Magnetic moments of SrCa4Fe2O8 (I4/mmm)

The starting structure is that of Sr5Au2O8 (I4/mmm), with Au replaced by Fe, and the Sr on one of its sites replaced by Ca.

VASP relaxed the atoms and the lattice in PBE+U, with PBE PAW potentials (O, Ca_pv, Fe_pv, Sr_sv), a 520 eV cutoff, Gaussian smearing of 0.05 eV, U = 5.3 eV on Fe d and 5×5×5 k-points along the computed cell's own vectors. r2SCAN was run once at that geometry, with no U, from the same starting spins. The spins are collinear and spin–orbit coupling is left out, so no moment has an orbital part. An atom's moment is the part within a sphere round it, so the atoms' moments needn't add up to the cell's. In a test, such moments on V to Ni lay typically 0.2 to 0.4 μB from measured ordered moments. In a test, a search of spin orders like the one below ended with antiparallel spins for three in four known antiferromagnets, and with parallel ones for seven in eight ferromagnets.

Computing times, on virtual CPUs of a shared Intel Xeon server
Method | k-points | Work | Runs | Total CPU time
PBE+U (VASP) | 5×5×5 | 1 cell of 15 atoms, relaxed | 5 | 48 min
r2SCAN (VASP) | 5×5×5 | 1 cell of 15 atoms, fixed geometry | 1 | 27 min
A total includes any relaxation, mostly from another method's geometry, and further runs for band edges, spin states, other properties or references, whose cells and meshes can differ.

The PBE+U formation energy is against the pure elements, each relaxed by the same method but with no U on Fe. It includes the fitted corrections of Wang et al. (2021) that the Materials Project uses: −0.687 eV for each O and −2.256 eV for each Fe. In a test on known compounds, such values lay typically 0.05 eV per atom from measured enthalpies, and over 0.18 in one case of ten. It doesn't show whether the crystal is stable against other compounds.

The crystal is tetragonal (I4/mmm). Its 15-atom cell in fractional coordinates:
a, b, c = 6.444, 6.444, 6.444 Å; α, β, γ = 103.38°, 103.38°, 122.48°
O 0.7553 0.4908 0.7354
O 0.7553 0.0199 0.2646
O 0.5092 0.2447 0.2646
O 0.9801 0.2447 0.7354
O 0.4908 0.7553 0.7354
O 0.0199 0.7553 0.2646
O 0.2447 0.5092 0.2646
O 0.2447 0.9801 0.7354
Ca 0.2816 0.2816 0.5633
Ca 0.7184 0.7184 0.4367
Ca 0.2816 0.7184 0
Ca 0.7184 0.2816 0
Fe 0.75 0.25 0.5
Fe 0.25 0.75 0.5
Sr 0 0 0

Spin moments in μB, in the same order of atoms:
PBE+U: 0.00 0.00 0.00 0.00 0.00 0.00 0.00 0.00 0.00 0.00 0.00 0.00 3.00 −3.00 0.00
r2SCAN: 0.05 0.05 0.05 0.05 −0.05 −0.05 −0.05 −0.05 0.00 0.00 0.00 0.00 2.76 −2.76 0.00

Net spin moment of the 15-atom cell: PBE+U gives 0.00 μB, r2SCAN gives 0.00 μB
Formation energy: PBE+U gives −2.646 eV/atom
Volume: PBE+U gives 13.19 Å³ per atom

In PBE+U the state given has antiparallel spins that cancel, and a gap at the computed k-points. Its spins started with sizes of 5 μB on Fe. The crystal was first relaxed from a start with parallel spins, and one other pattern of signs was then tried at that geometry. That lay 12 meV per atom of Fe below the first state, so it was relaxed in its turn and is the one given. The first had parallel spins, with a net moment of 6.00 μB for this cell. An order that wasn't tried may lie lower. The relaxation kept the symmetry of the atoms and their starting spins. Any distortions of under 0.02 Å were then averaged out.